Crystal record: Ba3MgV2O9 (P-3m1)

The starting structure is that of Ba3ZnNb2O9 (P-3m1), with Nb replaced by V, and Zn replaced by Mg.

VASP relaxed the atoms and the lattice in PBE+U, with PBE PAW potentials (O, Mg, V_pv, Ba_sv_GW), a 520 eV cutoff, Gaussian smearing of 0.05 eV, U = 3.25 eV on V d and 5×5×3 k-points along the computed cell's own vectors. r2SCAN was run once at that geometry, with no U, from the same starting spins. The spins are collinear and spin–orbit coupling is left out, so no moment has an orbital part. An atom's moment is the part within a sphere round it, so the atoms' moments needn't add up to the cell's.

Computing times, on virtual CPUs of a shared Intel Xeon server
Method | k-points | Work | Runs | Total CPU time
PBE+U (VASP) | 5×5×3 | 1 cell of 15 atoms, relaxed | 3 | 17 min
r2SCAN (VASP) | 5×5×3 | 1 cell of 15 atoms, fixed geometry | 1 | 16 min
A total includes any relaxation, mostly from another method's geometry, and further runs for band edges, spin states, other properties or references, whose cells and meshes can differ.

A machine-learned potential finds that the relaxed structure, once disturbed, distorts and gains about 18 meV per atom or more. The PBE+U formation energy is against the pure elements, each relaxed by the same method but with no U on V. It includes the fitted corrections of Wang et al. (2021) that the Materials Project uses: −0.687 eV for each O and −1.700 eV for each V. In a test on known compounds, such values lay typically 0.05 eV per atom from measured enthalpies, and over 0.18 in one case of ten. It doesn't show whether the crystal is stable against other compounds.

The crystal is trigonal, P-3m1 (No. 164), with a = 5.676 Å, c = 6.968 Å. These and the sites are of the conventional cell, and the computed one has 15 atoms.

Element | Site | Position | Spin moment in PBE+U (μB) | Spin moment in r2SCAN (μB)
O | 6i | 0.1759, 0.3518, 0.3209 | 0.00 | 0.00
O | 3e | 0, 1/2, 0 | 0.00 | 0.00
Mg | 1b | 0, 0, 1/2 | 0.00 | 0.00
V | 2d | 1/3, 2/3, 0.1792 | 0.00 | 0.00
Ba | 2d | 2/3, 1/3, 0.3239 | 0.00 | 0.00
Ba | 1a | 0, 0, 0 | 0.00 | 0.00

Net spin moment of the 15-atom cell: PBE+U gives 0.00 μB, r2SCAN gives 0.00 μB
Formation energy: PBE+U gives −2.925 eV/atom
Volume: PBE+U gives 12.96 Å³ per atom

In PBE+U the state given has no atom with a moment of 0.1 μB or more, and a gap at the computed k-points. Its spins started with sizes of 3 μB on V. The crystal was first relaxed from a start with parallel spins, and one other pattern of signs was then tried at that geometry. That ended with much the same moments as the first. An order that wasn't tried may lie lower. The relaxation kept the symmetry of the atoms and their starting spins. Any distortions of under 0.02 Å were then averaged out.